Relaxed structures: LaRu2B2

Films of LaRu2B2 with (010) faces were cut to different thicknesses. Each has the bulk's composition, and bare surfaces. The in-plane lattice was held at the bulk's, and all atoms relaxed.

LaRu2B2 (Fddd), relaxed in PBEsol:
{"group": "Fddd", "origin": 2, "cell": {"a": 6.456, "b": 9.097, "c": 10.071}, "sites": [["B", "16f", 0.125, 0.304, 0.125], ["La", "8b", 0.125, 0.125, 0.625], ["Ru", "16g", 0.125, 0.125, 0.2613]]}

The (010) surface of LaRu2B2 (Fddd), 4.5 Å film, relaxed in r2SCAN:
10
Lattice="6.0254 -0.0038 0 -2.5156 5.4751 0 0 0 16.5653" pbc="T T F"
B 0 0 6.941
La -1.258 2.738 6.898
Ru 1.815 0.67 7.316
Ru 1.694 4.801 7.316
B 1.755 2.736 7.587
B 3.013 -0.002 8.978
Ru 2.952 2.064 9.249
Ru 0.558 3.408 9.249
B -1.258 2.738 9.624
La 0 0 9.667

The (010) surface of LaRu2B2 (Fddd), 4.5 Å film, relaxed in PBEsol:
10
Lattice="5.9813 -0.0017 0 -2.4952 5.4359 0 0 0 16.5653" pbc="T T F"
B 0 0 6.937
La -1.248 2.718 6.923
Ru 1.816 0.653 7.323
Ru 1.67 4.781 7.323
B 1.743 2.717 7.566
B 2.991 -0.001 9
Ru 2.918 2.063 9.242
Ru 0.568 3.371 9.242
La 0 0 9.642
B -1.248 2.718 9.629

The (010) surface of LaRu2B2 (Fddd), 6.8 Å film, relaxed in r2SCAN:
15
Lattice="6.0254 -0.0038 0 -2.5156 5.4751 0 0 0 18.8393" pbc="T T F"
B 0 0 6.738
La -1.258 2.738 7.05
Ru 1.829 0.744 7.168
Ru 1.681 4.727 7.168
B 1.755 2.736 7.778
B 3.013 -0.002 8.775
La 0 0 9.42
Ru 2.915 1.992 9.42
Ru 0.595 3.48 9.42
B -1.258 2.738 10.064
B 1.755 2.736 11.061
Ru -0.086 1.973 11.671
Ru 3.596 3.499 11.671
La 3.013 -0.002 11.789
B 0 0 12.101

The (010) surface of LaRu2B2 (Fddd), 6.8 Å film, relaxed in PBEsol:
15
Lattice="5.9813 -0.0017 0 -2.4952 5.4359 0 0 0 18.8393" pbc="T T F"
B 0 0 6.752
La -1.248 2.718 7.096
Ru 1.828 0.731 7.178
Ru 1.658 4.703 7.178
B 1.743 2.717 7.77
B 2.991 -0.001 8.791
La 0 0 9.42
Ru 2.889 1.982 9.42
Ru 0.597 3.452 9.42
B -1.248 2.718 10.048
B 1.743 2.717 11.069
La 2.991 -0.001 11.743
Ru -0.097 1.966 11.661
Ru 3.583 3.468 11.661
B 0 0 12.087

The (010) surface of LaRu2B2 (Fddd), 9.1 Å film, relaxed in r2SCAN:
20
Lattice="6.0254 -0.0038 0 -2.5156 5.4751 0 0 0 21.1133" pbc="T T F"
B 0 0 6.771
La -1.258 2.738 7.107
Ru 1.815 0.748 7.16
Ru 1.695 4.723 7.16
B 1.755 2.736 7.722
B 3.013 -0.002 8.721
Ru 2.924 2.017 9.371
Ru 0.586 3.454 9.371
La 0 0 9.466
B -1.258 2.738 10.065
B 1.755 2.736 11.048
La 3.013 -0.002 11.647
Ru -0.089 2.019 11.742
Ru 3.599 3.452 11.742
B 0 0 12.392
B -1.258 2.738 13.391
Ru 4.827 0.746 13.953
La 1.755 2.736 14.006
Ru -1.317 4.725 13.953
B 3.013 -0.002 14.342

The (010) surface of LaRu2B2 (Fddd), 9.1 Å film, relaxed in PBEsol:
20
Lattice="5.9813 -0.0017 0 -2.4952 5.4359 0 0 0 21.1133" pbc="T T F"
B 0 0 6.796
Ru 1.816 0.732 7.18
La -1.248 2.718 7.151
Ru 1.67 4.703 7.18
B 1.743 2.717 7.716
B 2.991 -0.001 8.755
Ru 2.901 2.008 9.376
Ru 0.585 3.426 9.376
La 0 0 9.479
B -1.248 2.718 10.069
B 1.743 2.717 11.045
La 2.991 -0.001 11.635
Ru -0.09 2.009 11.737
Ru 3.576 3.425 11.737
B 0 0 12.358
B -1.248 2.718 13.397
Ru 4.807 0.731 13.933
Ru -1.321 4.704 13.933
La 1.743 2.717 13.963
B 2.991 -0.001 14.317
